Relaxed structures: Sn5GeSi4

In Sn5GeSi4, every Si atom was replaced by C or Pb. Each began in the structure of Sn5GeSi4, and the atoms and the lattice relaxed within its symmetry.

Sn5GeSi4 (Cm), relaxed in r2SCAN (VASP):
{"group": "Cm", "cell": {"a": 14.094, "b": 4.256, "c": 10.449, "beta": 119.37}, "sites": [["Ge", "2a", 0.1021, 0.5, 0.8976], ["Si", "2a", 0.0125, 0, 0.7695], ["Si", "2a", 0.0943, 0.5, 0.1246], ["Si", "2a", 0.2927, 0.5, 0.9575], ["Si", "2a", 0.3991, 0, 0.3506], ["Sn", "2a", 0.1944, 0, 0.273], ["Sn", "2a", 0.2011, 0, 0.5458], ["Sn", "2a", 0.3142, 0.5, 0.7245], ["Sn", "2a", 0.3993, 0, 0.101], ["Sn", "2a", 0.4901, 0.5, 0.506]]}

Sn5GeSi4 (Cm), relaxed in PBEsol (VASP):
{"group": "Cm", "cell": {"a": 14.048, "b": 4.243, "c": 10.411, "beta": 119.37}, "sites": [["Ge", "2a", 0.3982, 0, 0.1031], ["Si", "2a", 0.1006, 0.5, 0.6492], ["Si", "2a", 0.2075, 0, 0.0421], ["Si", "2a", 0.4061, 0, 0.876], ["Si", "2a", 0.4871, 0.5, 0.2298], ["Sn", "2a", 0.01, 0, 0.4934], ["Sn", "2a", 0.1005, 0.5, 0.8989], ["Sn", "2a", 0.1855, 0, 0.275], ["Sn", "2a", 0.2991, 0.5, 0.4548], ["Sn", "2a", 0.3056, 0.5, 0.7277]]}

Sn5GeC4 (Cm), relaxed in r2SCAN (VASP):
{"group": "Cm", "cell": {"a": 12.326, "b": 3.616, "c": 9.261, "beta": 119.7}, "sites": [["C", "2a", 0.1118, 0.5, 0.6563], ["C", "2a", 0.2019, 0, 0.0252], ["C", "2a", 0.4127, 0, 0.9018], ["C", "2a", 0.4762, 0.5, 0.2239], ["Ge", "2a", 0.3897, 0, 0.1044], ["Sn", "2a", 0.0347, 0, 0.4975], ["Sn", "2a", 0.0962, 0.5, 0.8871], ["Sn", "2a", 0.1574, 0, 0.2288], ["Sn", "2a", 0.3047, 0.5, 0.4626], ["Sn", "2a", 0.3147, 0.5, 0.7624]]}

Sn5GeC4 (Cm), relaxed in PBEsol (VASP):
{"group": "Cm", "cell": {"a": 12.385, "b": 3.497, "c": 9.377, "beta": 120.16}, "sites": [["C", "2a", 0.0256, 0, 0.7736], ["C", "2a", 0.0844, 0.5, 0.0895], ["C", "2a", 0.2981, 0.5, 0.9761], ["C", "2a", 0.3853, 0, 0.3445], ["Ge", "2a", 0.1127, 0.5, 0.8937], ["Sn", "2a", 0.1831, 0, 0.2325], ["Sn", "2a", 0.1907, 0, 0.5299], ["Sn", "2a", 0.3507, 0.5, 0.7843], ["Sn", "2a", 0.4077, 0, 0.1216], ["Sn", "2a", 0.4617, 0.5, 0.5044]]}

Sn5GePb4 (Cm), relaxed in PBEsol (VASP):
{"group": "Cm", "cell": {"a": 15.482, "b": 4.678, "c": 11.432, "beta": 119.38}, "sites": [["Ge", "2a", 0.4022, 0, 0.1006], ["Pb", "2a", 0.0966, 0.5, 0.6461], ["Pb", "2a", 0.2111, 0, 0.0549], ["Pb", "2a", 0.4015, 0, 0.8604], ["Pb", "2a", 0.4931, 0.5, 0.2362], ["Sn", "2a", 0.1032, 0.5, 0.9041], ["Sn", "2a", 0.2012, 0, 0.303], ["Sn", "2a", 0.2974, 0.5, 0.4516], ["Sn", "2a", 0.3006, 0.5, 0.7017], ["Sn", "2a", 0.493, 0.5, 0.4914]]}
